Relaxed structures: CaPtCuGa2

Films of CaPtCuGa2 with (100) faces were cut to different thicknesses. Each has the bulk's composition, and bare surfaces. The in-plane lattice was held at the bulk's, and all atoms relaxed.

The (100) surface of CaPtCuGa2 (I-4m2), 4.1 Å film, relaxed in r2SCAN:
10
Lattice="4.1792 0 0 0 10.4122 0 0 0 15.0559" pbc="T T F"
Ga 2.09 9.317 5.862
Cu 0 8.016 6.259
Ga 2.09 1.431 6.485
Ca 2.09 4.814 6.776
Pt 0 2.452 7.33
Pt 2.09 7.658 7.726
Ca 0 10.02 8.28
Ga 0 6.637 8.571
Cu 2.09 2.81 8.797
Ga 0 4.111 9.194

The (100) surface of CaPtCuGa2 (I-4m2), 4.1 Å film, relaxed in PBEsol:
10
Lattice="4.1126 0 0 0 10.5178 0 0 0 15.0559" pbc="T T F"
Ga 2.056 9.412 5.854
Cu 0 8.096 6.252
Ga 2.056 1.436 6.457
Ca 2.056 4.867 6.824
Pt 0 2.484 7.329
Pt 2.056 7.743 7.727
Ca 0 10.126 8.232
Ga 0 6.695 8.599
Cu 2.056 2.837 8.804
Ga 0 4.153 9.202

The (100) surface of CaPtCuGa2 (I-4m2), 6.2 Å film, relaxed in r2SCAN:
15
Lattice="4.1792 0 0 0 10.4122 0 0 0 17.1118" pbc="T T F"
Ga 2.09 1.378 6.099
Ca 2.09 4.901 6.507
Ga 2.09 9.18 6.462
Pt 0 2.496 6.61
Cu 0 8.086 6.934
Ca 0 0.202 8.556
Cu 2.09 2.594 8.556
Ga 0 3.923 8.556
Ga 0 6.316 8.556
Pt 2.09 7.765 8.556
Cu 0 8.086 10.178
Pt 0 2.496 10.502
Ca 2.09 4.901 10.604
Ga 2.09 9.18 10.65
Ga 2.09 1.378 11.013

The (100) surface of CaPtCuGa2 (I-4m2), 6.2 Å film, relaxed in PBEsol:
15
Lattice="4.1126 0 0 0 10.5178 0 0 0 17.1118" pbc="T T F"
Ga 2.056 1.369 6.112
Ca 2.056 4.915 6.519
Ga 2.056 9.301 6.479
Pt 0 2.528 6.64
Cu 0 8.183 6.956
Ca 0 0.205 8.556
Cu 2.056 2.613 8.556
Ga 0 3.992 8.556
Ga 0 6.381 8.556
Pt 2.056 7.842 8.556
Cu 0 8.183 10.156
Pt 0 2.528 10.472
Ca 2.056 4.915 10.592
Ga 2.056 9.301 10.633
Ga 2.056 1.369 11

The (100) surface of CaPtCuGa2 (I-4m2), 8.2 Å film, relaxed in r2SCAN:
20
Lattice="4.1792 0 0 0 10.4122 0 0 0 19.1677" pbc="T T F"
Ga 2.09 1.499 6.227
Ga 2.09 9.26 6.297
Ca 2.09 4.819 6.604
Cu 0 8.074 6.717
Pt 0 2.613 6.829
Pt 2.09 7.658 8.247
Ca 0 0.119 8.405
Ga 0 6.344 8.5
Cu 2.09 2.589 8.701
Ga 0 3.88 8.926
Ga 2.09 9.086 10.242
Cu 0 7.795 10.467
Ga 2.09 1.137 10.668
Ca 2.09 5.325 10.763
Pt 0 2.452 10.921
Pt 2.09 7.819 12.338
Cu 2.09 2.868 12.45
Ca 0 10.025 12.563
Ga 0 4.054 12.871
Ga 0 6.706 12.941

The (100) surface of CaPtCuGa2 (I-4m2), 8.2 Å film, relaxed in PBEsol:
20
Lattice="4.1126 0 0 0 10.5178 0 0 0 19.1677" pbc="T T F"
Ga 2.056 1.495 6.257
Ga 2.056 9.375 6.33
Ca 2.056 4.832 6.641
Cu 0 8.165 6.743
Pt 0 2.64 6.878
Pt 2.056 7.738 8.266
Ca 0 0.134 8.408
Ga 0 6.39 8.483
Cu 2.056 2.614 8.742
Ga 0 3.949 8.948
Ga 2.056 9.208 10.219
Cu 0 7.873 10.426
Ga 2.056 1.131 10.685
Ca 2.056 5.393 10.759
Pt 0 2.479 10.901
Pt 2.056 7.899 12.29
Cu 2.056 2.907 12.425
Ca 0 10.09 12.527
Ga 0 4.116 12.838
Ga 0 6.753 12.911
